Orthorhombic HfTaTiN3 from first principles

HfTaTiN3 was derived from HfZrTiN3 (Imm2; itself made from TiN by substitution) by replacing Zr by Ta.

How was it computed?
We optimised the atoms and lattice with plane-wave PBE in Quantum ESPRESSO, keeping the symmetry. For comparison we relaxed it with the machine-learned potential SevenNet-0.

Computing times, on virtual CPUs of a shared server
Method | k-points | One run
PBE (Quantum ESPRESSO) | 12×12×12 | 2.6 min on 8 CPUs
SevenNet-0 | n/a | under 1 s on 1 CPU
One run is the wall time to compute the 6-atom cell from scratch, at fixed geometry with those k-points, plus any analysis of its bands, orbitals and charges, which differs between methods.

The density of states is a broadened average over interpolated bands, and can be 20% or more from the value at the Fermi level itself.

What does the calculation predict?
Property | Method and value
Formation energy (eV/atom) | PBE gives −1.460, SevenNet-0 gives −1.546
Volume per atom (Å³) | PBE gives 10.76, SevenNet-0 gives 10.75
Density of states at E_F (states/eV per atom) | PBE gives 0.37

It has no band gap in PBE, and the states at the Fermi level are mainly Ti d and Ta d.

What is known of its stability?
At 0 K, SevenNet-0 finds it unstable, with imaginary vibration at the zone centre (down to 49i cm⁻¹).

Where are the atoms?
The crystal is orthorhombic, Imm2 (No. 44), with a = 3.117 Å, b = 4.400 Å, c = 9.414 Å. Its sites are N 2b (1/2, 0, 0.168), 2b (0, 1/2, 0.332), 2b (0, 1/2, 0.002); Ti 2a (0, 0, 0.659); Ta 2a (0, 0, 0.006); Hf 2a (0, 0, 0.332).